Te5Se3O18 (R3)

This crystal was modelled from Te4O9 (R-3) by replacing 37.5% of the Te by Se in an ordered pattern.

We optimised the atoms and lattice with plane-wave r2SCAN+D3(BJ) in our DFT code, keeping the symmetry. We then ran the hybrid HSE06+D3(BJ) (VASP) on the result. For comparison we relaxed it with rVV10 (our DFT code).

Computing times, on virtual CPUs of a shared AMD EPYC server
Method | k-points | One run
r2SCAN+D3(BJ) (our DFT code) | 3×3×3 | 68 s on 1 CPU
rVV10 (our DFT code) | 3×3×3 | 53 s on 1 CPU
r2SCAN (VASP) | 3×3×3 | not given
PBE0 (VASP) | 2×2×2 | not given
HSE06+D3(BJ) (VASP) | 2×2×2 | not given
One run is the wall time to compute the 26-atom cell from scratch, at fixed geometry with those k-points, plus any analysis of its bands, orbitals and charges, which differs between methods.

Spin-orbit coupling is left out of the properties listed below, though the crystal holds Te.

data_Te5Se3O18
_symmetry_space_group_name_H-M 'R3'
_symmetry_Int_Tables_number 146
_cell_length_a 9.198
_cell_length_b 9.198
_cell_length_c 14.368
_cell_angle_alpha 90
_cell_angle_beta 90
_cell_angle_gamma 120
loop_
_atom_site_label
_atom_site_fract_x
_atom_site_fract_y
_atom_site_fract_z
O1 0.0193 0.1797 0.262
O2 0.6488 0.1607 0.0701
O3 0.0666 0.6267 0.2147
O4 0.0915 0.4003 0.1248
O5 0.485 0.1834 0.2341
O6 0.1807 0.1471 0.1017
Te1 0 0 0.1853
Te2 0 0 0.8152
Se1 0.0371 0.3969 0.2383
Te3 0.3171 0.3839 0.0875

Se has 4 O at 1.70 to 2.02 Å.

Property | r2SCAN+D3(BJ) | HSE06+D3(BJ) | rVV10
Band gap (eV) | 2.76 | 3.53 | 1.87
Formation energy (eV/atom) | −0.903 | n/a | −0.907
Volume per atom (Å³) | 13.50 | n/a | 13.97
Bulk modulus (GPa) | n/a | n/a | 49
Harmonic-mean electron mass (m_e) | 1.492 | n/a | 2.043
Harmonic-mean hole mass (m_e) | 4.31 | n/a | n/a

In r2SCAN+D3(BJ) the gap is indirect; the valence edge is mainly O p.

At 0 K, r2SCAN+D3(BJ) finds no imaginary vibration at the zone centre. Its r2SCAN+D3(BJ) energy of mixing from Te4O9 and Se4O9 in the R-3 structure is −29 meV/atom.